Relaxed structures: Ga2AlN3

A uniaxial stress strained Ga2AlN3 along [0001]. Positive strain is tensile. Indices refer to the conventional cell of the ordered crystal (P3m1). On the cubic axes of the simpler crystal in which Al and Ga aren't told apart, [0001] is of the type <111>. The atoms and the rest of the lattice relaxed, so that the only stress is the imposed one.

Ga2AlN3 (P3m1), relaxed in vdW-DF3-opt1 (Quantum ESPRESSO):
{"group": "P3m1", "cell": {"a": 3.159, "c": 7.739}, "sites": [["Al", "1b", "1/3", "2/3", 0.3328], ["Ga", "1a", 0, 0, 0.0024], ["Ga", "1c", "2/3", "1/3", 0.6647], ["N", "1a", 0, 0, 0.2561], ["N", "1b", "1/3", "2/3", 0.5777], ["N", "1c", "2/3", "1/3", 0.9164]]}

Ga2AlN3 (P3m1), +1% uniaxial strain along [0001], relaxed in r2SCAN (VASP):
{"group": "P3m1", "cell": {"a": 3.148, "c": 7.804}, "sites": [["Al", "1b", "1/3", "2/3", 0.3335], ["Ga", "1a", 0, 0, 0.0033], ["Ga", "1c", "2/3", "1/3", 0.6647], ["N", "1a", 0, 0, 0.2564], ["N", "1b", "1/3", "2/3", 0.5762], ["N", "1c", "2/3", "1/3", 0.9158]]}

Ga2AlN3 (P3m1), +1% uniaxial strain along [0001], relaxed in PBEsol (Quantum ESPRESSO):
{"group": "P3m1", "cell": {"a": 3.148, "c": 7.801}, "sites": [["Al", "1b", "1/3", "2/3", 0.3335], ["Ga", "1a", 0, 0, 0.003], ["Ga", "1c", "2/3", "1/3", 0.665], ["N", "1a", 0, 0, 0.2557], ["N", "1b", "1/3", "2/3", 0.577], ["N", "1c", "2/3", "1/3", 0.9158]]}

Ga2AlN3 (P3m1), +1% uniaxial strain along [0001], relaxed in vdW-DF3-opt1 (Quantum ESPRESSO):
{"group": "P3m1", "cell": {"a": 3.154, "c": 7.816}, "sites": [["Al", "1b", "1/3", "2/3", 0.3332], ["Ga", "1a", 0, 0, 0.0029], ["Ga", "1c", "2/3", "1/3", 0.6652], ["N", "1a", 0, 0, 0.2556], ["N", "1b", "1/3", "2/3", 0.5771], ["N", "1c", "2/3", "1/3", 0.9159]]}

Ga2AlN3 (P3m1), +2% uniaxial strain along [0001], relaxed in r2SCAN (VASP):
{"group": "P3m1", "cell": {"a": 3.144, "c": 7.881}, "sites": [["Al", "1b", "1/3", "2/3", 0.3339], ["Ga", "1a", 0, 0, 0.0038], ["Ga", "1c", "2/3", "1/3", 0.6652], ["N", "1a", 0, 0, 0.256], ["N", "1b", "1/3", "2/3", 0.5757], ["N", "1c", "2/3", "1/3", 0.9154]]}

Ga2AlN3 (P3m1), +2% uniaxial strain along [0001], relaxed in PBEsol (Quantum ESPRESSO):
{"group": "P3m1", "cell": {"a": 3.143, "c": 7.879}, "sites": [["Al", "1b", "1/3", "2/3", 0.3339], ["Ga", "1a", 0, 0, 0.0035], ["Ga", "1c", "2/3", "1/3", 0.6656], ["N", "1a", 0, 0, 0.2552], ["N", "1b", "1/3", "2/3", 0.5765], ["N", "1c", "2/3", "1/3", 0.9154]]}

Ga2AlN3 (P3m1), +2% uniaxial strain along [0001], relaxed in vdW-DF3-opt1 (Quantum ESPRESSO):
{"group": "P3m1", "cell": {"a": 3.149, "c": 7.894}, "sites": [["Al", "1b", "1/3", "2/3", 0.3336], ["Ga", "1a", 0, 0, 0.0034], ["Ga", "1c", "2/3", "1/3", 0.6657], ["N", "1a", 0, 0, 0.2551], ["N", "1b", "1/3", "2/3", 0.5766], ["N", "1c", "2/3", "1/3", 0.9155]]}

Ga2AlN3 (P3m1), +3% uniaxial strain along [0001], relaxed in vdW-DF3-opt1 (Quantum ESPRESSO):
{"group": "P3m1", "cell": {"a": 3.145, "c": 7.971}, "sites": [["Al", "1b", "1/3", "2/3", 0.334], ["Ga", "1a", 0, 0, 0.0038], ["Ga", "1c", "2/3", "1/3", 0.6662], ["N", "1a", 0, 0, 0.2548], ["N", "1b", "1/3", "2/3", 0.5762], ["N", "1c", "2/3", "1/3", 0.9151]]}

Ga2AlN3 (P3m1), +3% uniaxial strain along [0001], other dimensions held, relaxed in vdW-DF3-opt1 (Quantum ESPRESSO):
{"group": "P3m1", "cell": {"a": 3.159, "c": 7.971}, "sites": [["Al", "1b", "1/3", "2/3", 0.3338], ["Ga", "1a", 0, 0, 0.0035], ["Ga", "1c", "2/3", "1/3", 0.6659], ["N", "1a", 0, 0, 0.255], ["N", "1b", "1/3", "2/3", 0.5764], ["N", "1c", "2/3", "1/3", 0.9153]]}
